Cs2Li4Br5Cl (I-42m)

Cs2Li4Br5Cl was derived from CsLi2Br3 (P-4m2) by replacing 16.7% of the Br by Cl in an ordered pattern.

Structure relaxed by HSE06 in our DFT code. Relaxed separately: r2SCAN (our DFT code) and the hybrid HISS+SOC (our DFT code).

Computing times, on virtual CPUs of a shared AMD EPYC server
Method | k-points | One run
HSE06 (our DFT code) | 4×4×4 | 78 s on 2 CPUs
r2SCAN (our DFT code) | 4×4×4 | 44 s on 1 CPU
HISS+SOC (our DFT code) | 3×3×3 | 2.8 min on 4 CPUs
One run is the wall time to compute the 12-atom cell from scratch, at fixed geometry with those k-points, plus any analysis of its bands, orbitals and charges, which differs between methods. Semilocal runs correct the energies, forces and stresses of HISS+SOC (our DFT code) for a coarse k-mesh, and a single run's time leaves them out.

The formation energy's elemental references include the Br2 molecule. HISS is a doubly range-separated hybrid on PBE, with exact exchange only at middle range.

The crystal is tetragonal (I-42m). Its primitive cell in extended XYZ format, in Å:
12
Lattice="-4.2494 4.2494 0 -4.2494 -4.2494 0 4.2494 0 9.7952" pbc="T T T"
Li -4.249 -2.211 3.628
Li -4.249 2.211 3.628
Li 2.038 0 6.167
Li -2.038 0 6.167
Cl 0 0 4.898
Br -4.249 0 4.898
Br -2.125 -2.125 2.151
Br -2.125 2.125 2.151
Br -2.125 -2.125 7.645
Br -2.125 2.125 7.645
Cs -4.249 0 9.748
Cs -4.249 0 0.047

At 0 K, HSE06 finds no imaginary vibration at the zone centre. Its HSE06 energy of mixing from CsLi2Br3 and CsLi2Cl3 in the P-4m2 structure is −4 meV/atom.

Band gap (eV): HSE06 gives 5.82, r2SCAN gives 5.38, HISS+SOC gives 6.29
Formation energy (eV/atom): HSE06 gives −1.826, r2SCAN gives −1.955
Volume per atom (Å³): HSE06 gives 29.48, r2SCAN gives 29.16, HISS+SOC gives 28.91
Bulk modulus (GPa): HISS+SOC gives 19
Harmonic-mean electron mass (m_e): r2SCAN gives 0.378, HISS+SOC gives 0.369
Harmonic-mean hole mass (m_e): HISS+SOC gives 1.30

In HSE06 the gap is direct in this ordered cell. LDA in the program GPAW disagrees on the volume per atom, giving 26.59 Å³.